Trigonal ZnPbF6 from first principles

ZnPbF6 was modelled from CuPbF6 (R-3) by rearranging the Cu and Pb atoms into a pattern of space group P-3, then replacing Cu by Zn.

Structure relaxed by PBEsol in the program Quantum ESPRESSO. Also run on that structure: the hybrid HSE06 (VASP) and r2SCAN (VASP).

Computing times, on virtual CPUs of a shared Intel Xeon server
Method | k-points | One run
PBEsol (Quantum ESPRESSO) | 7×7×2 | 2.4 min on 16 CPUs
r2SCAN (VASP) | 7×7×2 | not given
HSE06 (VASP) | 4×4×1 | not given
One run is the wall time to compute the 24-atom cell from scratch, at fixed geometry with those k-points, plus any analysis of its bands, orbitals and charges, which differs between methods.

The cell's proportions changed by 32% as it relaxed. Spin-orbit coupling is left out of the properties listed below, though the crystal holds Pb.

Trigonal, P-3 (No. 147), with a = 5.406 Å, c = 11.651 Å
F 6g (0.0406, 0.3534, 0.4158), 6g (0.3743, 0.3151, 0.2583), 6g (0.0721, 0.3584, 0.0949)
Zn 2d (2/3, 1/3, 0.3872), 1b (0, 0, 1/2)
Pb 1a (0, 0, 0), 2d (1/3, 2/3, 0.2413)

Property | Method and value
Band gap (eV) | PBEsol gives 0.92, HSE06 gives 2.72, r2SCAN gives 1.30
Formation energy (eV/atom) | PBEsol gives −1.953
Volume per atom (Å³) | PBEsol gives 12.29

In PBEsol the gap is direct; the valence edge is mainly F p and Zn d; the conduction edge is mainly F p and Pb s. The machine-learned potential SevenNet-0 has no result, as it relaxes the crystal to another structure.

A sample of this composition has been made, with a cell that fits R-3 (Homann and Hoppe, 1969).